GaAl5P5Sb (Cm)

GaAl5P5Sb was derived from GaAl5P5As (Cm; itself made from AlP by substitution) by replacing As by Sb.

The geometry is from PBE (VASP, 520 eV cutoff) under symmetry constraints. Single-point runs followed with the hybrid HSE06@PBE (GPAW) and SCAN (GPAW). Values from the machine-learned potential PET-OMat-S follow a separate relaxation.

Computing times, on virtual CPUs of a shared server
Method | k-points | One run
PBE (VASP) | 7×4×7 | not given
SCAN (GPAW) | 7×4×7 | 24 min on 8 CPUs
HSE06@PBE (GPAW) | 4×2×4 | 11 min on 4 CPUs
PET-OMat-S | n/a | under 1 s on 1 CPU
One run is the wall time to compute the 12-atom cell from scratch, at fixed geometry with those k-points, plus any analysis of its bands, orbitals and charges, which differs between methods.

The formation energy's elemental references include orthorhombic P.

The crystal is monoclinic, Cm (No. 8), with a = 17.299 Å, b = 3.976 Å, c = 7.961 Å, β = 103.2°. Its sites are Al 2a (0.9972, 0, 0.004), 2a (0.3486, 0, 0.674), 2a (0.6608, 0, 0.311), 2a (0.0028, 0, 0.497), 2a (0.3318, 0, 0.167); P 2a (0.4181, 0, 0.968), 2a (0.0777, 0, 0.796), 2a (0.0818, 0, 0.284), 2a (0.4218, 0, 0.453), 2a (0.7498, 0, 0.125); Ga 2a (0.6598, 0, 0.846); Sb 2a (0.7499, 0, 0.624). Ga has 3 P at 2.40 to 2.42 and 1 Sb at 2.61 Å.

Band gap (eV): PBE gives 0.77, HSE06@PBE gives 1.39, SCAN gives 1.02
Formation energy (eV/atom): PBE gives −0.485, PET-OMat-S gives −0.484
Volume per atom (Å³): PBE gives 22.21, PET-OMat-S gives 22.20
Bulk modulus (GPa): PET-OMat-S gives 73

In PBE the gap is indirect; the valence edge is mainly Sb p; the conduction edge is mainly Al p and P s.

At 0 K, PET-OMat-S finds no imaginary vibration in a supercell of 24 atoms.